Relaxed structures: Ga2InP2As

In Ga2InP2As at 6 GPa, every P atom was replaced by N or Sb. Each began in the structure of Ga2InP2As, and the atoms and the lattice relaxed at 6 GPa within its symmetry.

Ga2InP2As (P3m1), at 6 GPa, relaxed in PBEsol (VASP):
{"group": "P3m1", "cell": {"a": 3.89, "c": 9.658}, "sites": [["As", "1c", "2/3", "1/3", 0.4348], ["Ga", "1a", 0, 0, 0.9928], ["Ga", "1c", "2/3", "1/3", 0.681], ["In", "1b", "1/3", "2/3", 0.3221], ["P", "1a", 0, 0, 0.7533], ["P", "1b", "1/3", "2/3", 0.0659]]}

Ga2InN2As (P3m1), at 6 GPa, relaxed in PBEsol (VASP):
{"group": "P3m1", "cell": {"a": 3.074, "c": 10.796}, "sites": [["As", "1c", "2/3", "1/3", 0.4982], ["Ga", "1a", 0, 0, 0.9702], ["Ga", "1c", "2/3", "1/3", 0.727], ["In", "1b", "1/3", "2/3", 0.2335], ["N", "1a", 0, 0, 0.7906], ["N", "1b", "1/3", "2/3", 0.0305]]}

Ga2InSb2As (P3m1), at 6 GPa, relaxed in PBEsol (VASP):
{"group": "P3m1", "cell": {"a": 4.19, "c": 10.253}, "sites": [["As", "1c", "2/3", "1/3", 0.4281], ["Ga", "1a", 0, 0, 0.9943], ["Ga", "1c", "2/3", "1/3", 0.6609], ["In", "1b", "1/3", "2/3", 0.3446], ["Sb", "1a", 0, 0, 0.7441], ["Sb", "1b", "1/3", "2/3", 0.078]]}
